Relaxed structures: CaIn2

Biaxial strain was applied to CaIn2 in the (10-10) plane. Positive strain is tensile. The atoms and the rest of the lattice relaxed, so that the only stress is the imposed one.

CaIn2 (P63/mmc), +0.5% biaxial strain in the (10-10) plane, relaxed in PBEsol (VASP):
{"group": "Cmcm", "cell": {"a": 4.899, "b": 8.417, "c": 7.676}, "sites": [["Ca", "4c", 0, 0.0011, 0.75], ["In", "8f", 0, 0.333, 0.0478]]}

CaIn2 (P63/mmc), +1% biaxial strain in the (10-10) plane, relaxed in PBEsol (VASP):
{"group": "Cmcm", "cell": {"a": 4.923, "b": 8.392, "c": 7.714}, "sites": [["Ca", "4c", 0, 0.0022, 0.75], ["In", "8f", 0, 0.3328, 0.0481]]}

CaIn2 (P63/mmc), +1.5% biaxial strain in the (10-10) plane, relaxed in PBEsol (VASP):
{"group": "Cmcm", "cell": {"a": 4.947, "b": 8.368, "c": 7.752}, "sites": [["Ca", "4c", 0, 0.0033, 0.75], ["In", "8f", 0, 0.3325, 0.0483]]}

CaIn2 (P63/mmc), +1.5% biaxial strain in the (10-10) plane, other dimensions held, relaxed in PBEsol (VASP):
{"group": "Cmcm", "cell": {"a": 4.947, "b": 8.443, "c": 7.752}, "sites": [["Ca", "4c", 0, 0.002, 0.75], ["In", "8f", 0, 0.3328, 0.0482]]}
